Relaxed structures: KAlMo2O8

One point defect at a time was put into KAlMo2O8: Mo vacancy; Mo interstitial. The perfect cell has 36 atoms. Its lattice was held, and the atoms relaxed.

A neutral Mo vacancy in KAlMo2O8 (P-3m1), 36-atom cell, spin-polarized, relaxed in PBE (VASP):
35
Lattice="5.6087 0 7.3303 -2.8043 4.8573 7.3303 -2.8043 -4.8573 7.3303" pbc="T T T"
K -0.099 0.015 3.687
O -1.507 -0.556 6.205
O 0.053 1.537 6.171
O 1.133 -0.954 6.303
Al 5.379 -0.06 7.215
Al -0.065 0.049 7.377
O 1.464 0.819 8.323
O 4.411 0.917 8.49
O -1.243 1.06 8.501
O -2.924 3.471 8.5
O -0.373 -1.227 8.626
Mo -2.816 1.738 8.999
Mo 2.851 1.663 9.028
O -2.944 1.672 10.726
O 2.766 1.513 10.755
K 0.092 -0.12 10.967
O -0.287 3.235 11.27
O 2.696 -1.736 11.373
O -2.8 -1.507 11.356
Mo -0.176 3.18 12.99
Mo -2.873 -1.584 13.084
Mo 2.759 -1.635 13.102
O 0.028 1.475 13.478
O 1.245 4.201 13.464
O 1.185 -0.953 13.611
O -4.448 -0.866 13.584
O 2.982 -3.323 13.709
O -1.455 -0.705 13.714
Al -0.044 0.01 14.728
O 1.458 0.782 15.648
O -0.015 -1.448 15.957
O -3.147 0.03 15.972
O -1.015 1.077 15.98
O -2.426 1.021 16.402
K 0.157 0.158 18.312

A neutral Mo interstitial in KAlMo2O8 (P-3m1), 36-atom cell, spin-polarized, relaxed in PBE (VASP):
37
Lattice="5.6087 0 7.3303 -2.8043 4.8573 7.3303 -2.8043 -4.8573 7.3303" pbc="T T T"
K -0.125 0.157 3.572
O -1.03 -0.77 6.077
O 0.111 1.736 6.472
O 1.657 -0.272 6.607
Al 0.056 0.016 7.432
O -1.515 0.545 8.282
O 4.096 0.54 8.329
O 0.018 -1.706 8.362
O -2.844 3.149 8.372
O -1.609 -4.199 8.529
O 1.095 0.779 8.842
Mo -0.032 -3.425 8.885
Mo 2.722 1.57 8.858
Mo -2.876 1.46 8.952
O 2.987 1.917 10.53
O 0.161 -3.407 10.616
O -2.655 1.377 10.719
K 0.539 -0.78 10.881
O -2.882 -1.84 11.283
O 2.996 -1.737 11.282
O -0.797 3.374 11.336
Mo -1.202 1.528 12.172
Mo -2.707 -1.553 12.981
Mo 3.035 -1.615 13.021
Mo -0.062 3.478 13.039
O -1.168 -0.493 13.094
O 1.728 3.981 13.293
O 1.59 -0.672 13.51
O -4.104 -0.618 13.547
O 2.899 -3.263 13.672
O 0.187 1.611 13.669
Al 0.088 -0.012 14.544
Al 2.761 4.745 14.601
O -0.106 -1.74 15.293
O -1.463 0.506 15.557
O 1.202 0.576 15.944
K 0.05 -0.084 18.342
